Relaxed structures: V4Mo3

One point defect at a time was put into V4Mo3: V vacancy (site 1 of 2); V vacancy (site 2 of 2); Mo vacancy (next to 8 V). The perfect cell has 28 atoms. Its lattice was held, and the atoms relaxed.

V4Mo3 (R-3m), relaxed in r2SCAN+D3(BJ):
{"group": "R-3m", "cell": {"a": 4.262, "c": 18.595}, "sites": [["Mo", "3a", 0, 0, 0], ["Mo", "6c", 0, 0, 0.4299], ["V", "6c", 0, 0, 0.1412], ["V", "6c", 0, 0, 0.2856]]}

A neutral V vacancy (site 1 of 2) in V4Mo3 (R-3m), 28-atom cell, relaxed in r2SCAN:
{"group": "R3m", "cell": {"a": 8.576, "c": 18.679}, "sites": [["Mo", "3a", 0, 0, 0.0038], ["Mo", "3a", 0, 0, 0.4318], ["Mo", "3a", 0, 0, 0.5706], ["Mo", "9b", 0.0038, 0.5019, 0.5709], ["Mo", "9b", 0.1671, 0.3342, 0.3338], ["Mo", "9b", 0.1717, 0.3434, 0.7645], ["V", "3a", 0, 0, 0.2843], ["V", "3a", 0, 0, 0.7132], ["V", "3a", 0, 0, 0.8556], ["V", "9b", 0.0049, 0.5025, 0.8583], ["V", "9b", 0.167, 0.334, 0.6184], ["V", "9b", 0.1672, 0.3343, 0.474], ["V", "9b", 0.1688, 0.3376, 0.0465]]}

A neutral V vacancy (site 1 of 2) in V4Mo3 (R-3m), 28-atom cell, relaxed in PBEsol:
{"group": "R3m", "cell": {"a": 8.523, "c": 18.514}, "sites": [["Mo", "3a", 0, 0, 0.0032], ["Mo", "3a", 0, 0, 0.4314], ["Mo", "3a", 0, 0, 0.5708], ["Mo", "9b", 0.0032, 0.5016, 0.5709], ["Mo", "9b", 0.167, 0.3341, 0.3338], ["Mo", "9b", 0.1715, 0.343, 0.7643], ["V", "3a", 0, 0, 0.2845], ["V", "3a", 0, 0, 0.7136], ["V", "3a", 0, 0, 0.8558], ["V", "9b", 0.0043, 0.5022, 0.858], ["V", "9b", 0.167, 0.334, 0.6185], ["V", "9b", 0.1671, 0.3342, 0.4743], ["V", "9b", 0.1685, 0.337, 0.0465]]}

A neutral V vacancy (site 1 of 2) in V4Mo3 (R-3m), 28-atom cell, relaxed in r2SCAN+D3(BJ):
{"group": "R3m", "cell": {"a": 8.523, "c": 18.595}, "sites": [["Mo", "3a", 0, 0, 0.0038], ["Mo", "3a", 0, 0, 0.4318], ["Mo", "3a", 0, 0, 0.5708], ["Mo", "9b", 0.0036, 0.5018, 0.5709], ["Mo", "9b", 0.1672, 0.3343, 0.3339], ["Mo", "9b", 0.1721, 0.3441, 0.7645], ["V", "3a", 0, 0, 0.2841], ["V", "3a", 0, 0, 0.7133], ["V", "3a", 0, 0, 0.8554], ["V", "9b", 0.0052, 0.5026, 0.8581], ["V", "9b", 0.1669, 0.3339, 0.6183], ["V", "9b", 0.1672, 0.3343, 0.4742], ["V", "9b", 0.1688, 0.3377, 0.0466]]}

A neutral V vacancy (site 2 of 2) in V4Mo3 (R-3m), 28-atom cell, relaxed in r2SCAN:
{"group": "R3m", "cell": {"a": 8.576, "c": 18.679}, "sites": [["Mo", "3a", 0, 0, 0.4286], ["Mo", "3a", 0, 0, 0.5734], ["Mo", "3a", 0, 0, 0.9969], ["Mo", "9b", 0.001, 0.5005, 0.4293], ["Mo", "9b", 0.013, 0.5065, 0.9988], ["Mo", "9b", 0.1709, 0.3417, 0.904], ["V", "3a", 0, 0, 0.1431], ["V", "3a", 0, 0, 0.7153], ["V", "3a", 0, 0, 0.858], ["V", "9b", 0.0006, 0.5003, 0.2859], ["V", "9b", 0.0052, 0.5026, 0.7157], ["V", "9b", 0.1667, 0.3333, 0.4752], ["V", "9b", 0.1689, 0.3379, 0.1908]]}

A neutral V vacancy (site 2 of 2) in V4Mo3 (R-3m), 28-atom cell, relaxed in PBEsol:
{"group": "R3m", "cell": {"a": 8.523, "c": 18.514}, "sites": [["Mo", "3a", 0, 0, 0.4285], ["Mo", "3a", 0, 0, 0.5731], ["Mo", "3a", 0, 0, 0.9972], ["Mo", "9b", 0.001, 0.5005, 0.4292], ["Mo", "9b", 0.0121, 0.5061, 0.9988], ["Mo", "9b", 0.1706, 0.3413, 0.9043], ["V", "3a", 0, 0, 0.1432], ["V", "3a", 0, 0, 0.715], ["V", "3a", 0, 0, 0.858], ["V", "9b", 0.0004, 0.5002, 0.2858], ["V", "9b", 0.0046, 0.5023, 0.7158], ["V", "9b", 0.1667, 0.3334, 0.4755], ["V", "9b", 0.1687, 0.3374, 0.1906]]}

A neutral V vacancy (site 2 of 2) in V4Mo3 (R-3m), 28-atom cell, relaxed in r2SCAN+D3(BJ):
{"group": "R3m", "cell": {"a": 8.523, "c": 18.595}, "sites": [["Mo", "3a", 0, 0, 0.4285], ["Mo", "3a", 0, 0, 0.5736], ["Mo", "3a", 0, 0, 0.9968], ["Mo", "9b", 0.001, 0.5005, 0.4291], ["Mo", "9b", 0.0136, 0.5068, 0.9988], ["Mo", "9b", 0.1712, 0.3424, 0.9041], ["V", "3a", 0, 0, 0.1434], ["V", "3a", 0, 0, 0.7153], ["V", "3a", 0, 0, 0.8578], ["V", "9b", 0.0005, 0.5003, 0.2858], ["V", "9b", 0.0053, 0.5026, 0.7158], ["V", "9b", 0.1667, 0.3335, 0.4755], ["V", "9b", 0.1689, 0.3378, 0.1907]]}

A neutral Mo vacancy (next to 8 V) in V4Mo3 (R-3m), 28-atom cell, relaxed in r2SCAN:
{"group": "R-3m", "cell": {"a": 8.576, "c": 18.679}, "sites": [["Mo", "6c", 0, 0, 0.4302], ["Mo", "9e", 0, 0.5, 0], ["Mo", "18h", 0.0001, 0.5001, 0.5703], ["V", "6c", 0, 0, 0.1391], ["V", "6c", 0, 0, 0.287], ["V", "18h", 0, 0.5, 0.8592], ["V", "18h", 0.0044, 0.5022, 0.7144]]}

A neutral Mo vacancy (next to 8 V) in V4Mo3 (R-3m), 28-atom cell, relaxed in PBEsol:
{"group": "R-3m", "cell": {"a": 8.523, "c": 18.514}, "sites": [["Mo", "6c", 0, 0, 0.4299], ["Mo", "9e", 0, 0.5, 0], ["Mo", "18h", 0.0003, 0.5001, 0.5704], ["V", "6c", 0, 0, 0.1392], ["V", "6c", 0, 0, 0.2865], ["V", "18h", 0.0001, 0.5, 0.8589], ["V", "18h", 0.004, 0.502, 0.7144]]}

A neutral Mo vacancy (next to 8 V) in V4Mo3 (R-3m), 28-atom cell, relaxed in r2SCAN+D3(BJ):
{"group": "R-3m", "cell": {"a": 8.523, "c": 18.595}, "sites": [["Mo", "6c", 0, 0, 0.4302], ["Mo", "9e", 0, 0.5, 0], ["Mo", "18h", 0.0003, 0.5002, 0.5704], ["V", "6c", 0, 0, 0.1391], ["V", "6c", 0, 0, 0.2869], ["V", "18h", 0, 0.5, 0.1409], ["V", "18h", 0.0052, 0.5026, 0.7143]]}
